Relaxed structures: Pb7S5Se2

In Pb7S5Se2, every Pb atom was replaced by Mg, Ge or Sn. Each began in the structure of Pb7S5Se2, and the atoms and the lattice relaxed within its symmetry.

Pb7S5Se2 (R-3m), relaxed in r2SCAN (VASP):
{"group": "R-3m", "cell": {"a": 4.265, "c": 73.113}, "sites": [["Pb", "3b", 0, 0, 0.5], ["Pb", "6c", 0, 0, 0.0734], ["Pb", "6c", 0, 0, 0.2133], ["Pb", "6c", 0, 0, 0.3566], ["S", "3a", 0, 0, 0], ["S", "6c", 0, 0, 0.1433], ["S", "6c", 0, 0, 0.43], ["Se", "6c", 0, 0, 0.285]]}

Pb7S5Se2 (R-3m), relaxed in PBEsol (VASP):
{"group": "R-3m", "cell": {"a": 4.213, "c": 72.219}, "sites": [["Pb", "3b", 0, 0, 0.5], ["Pb", "6c", 0, 0, 0.0735], ["Pb", "6c", 0, 0, 0.2133], ["Pb", "6c", 0, 0, 0.3566], ["S", "3a", 0, 0, 0], ["S", "6c", 0, 0, 0.1433], ["S", "6c", 0, 0, 0.43], ["Se", "6c", 0, 0, 0.285]]}

Mg7S5Se2 (R-3m), relaxed in PBEsol (VASP):
{"group": "R-3m", "cell": {"a": 3.716, "c": 63.738}, "sites": [["Mg", "3b", 0, 0, 0.5], ["Mg", "6c", 0, 0, 0.0736], ["Mg", "6c", 0, 0, 0.2132], ["Mg", "6c", 0, 0, 0.3566], ["S", "3a", 0, 0, 0], ["S", "6c", 0, 0, 0.1434], ["S", "6c", 0, 0, 0.4302], ["Se", "6c", 0, 0, 0.2849]]}

Ge7S5Se2 (R-3m), unstable to distortion according to a learned potential, relaxed in PBEsol (VASP):
{"group": "R-3m", "cell": {"a": 3.821, "c": 65.477}, "sites": [["Ge", "3b", 0, 0, 0.5], ["Ge", "6c", 0, 0, 0.0737], ["Ge", "6c", 0, 0, 0.2132], ["Ge", "6c", 0, 0, 0.3565], ["S", "3a", 0, 0, 0], ["S", "6c", 0, 0, 0.1434], ["S", "6c", 0, 0, 0.4303], ["Se", "6c", 0, 0, 0.2849]]}

Sn7S5Se2 (R-3m), relaxed in PBEsol (VASP):
{"group": "R-3m", "cell": {"a": 4.104, "c": 70.228}, "sites": [["S", "3a", 0, 0, 0], ["S", "6c", 0, 0, 0.1434], ["S", "6c", 0, 0, 0.4302], ["Se", "6c", 0, 0, 0.2849], ["Sn", "3b", 0, 0, 0.5], ["Sn", "6c", 0, 0, 0.0737], ["Sn", "6c", 0, 0, 0.2132], ["Sn", "6c", 0, 0, 0.3565]]}

Sn7S5Se2 (R-3m), held on the lattice of Pb7S5Se2, relaxed in r2SCAN (VASP):
{"group": "R-3m", "cell": {"a": 4.265, "c": 73.11}, "sites": [["S", "3a", 0, 0, 0], ["S", "6c", 0, 0, 0.1433], ["S", "6c", 0, 0, 0.4301], ["Se", "6c", 0, 0, 0.285], ["Sn", "3b", 0, 0, 0.5], ["Sn", "6c", 0, 0, 0.0735], ["Sn", "6c", 0, 0, 0.2133], ["Sn", "6c", 0, 0, 0.3566]]}

Sn7S5Se2 (R-3m), held on the lattice of Pb7S5Se2, relaxed in PBEsol (VASP):
{"group": "R-3m", "cell": {"a": 4.212, "c": 72.217}, "sites": [["S", "3b", 0, 0, 0.5], ["S", "6c", 0, 0, 0.0699], ["S", "6c", 0, 0, 0.3566], ["Se", "6c", 0, 0, 0.215], ["Sn", "3a", 0, 0, 0], ["Sn", "6c", 0, 0, 0.1434], ["Sn", "6c", 0, 0, 0.2867], ["Sn", "6c", 0, 0, 0.4265]]}
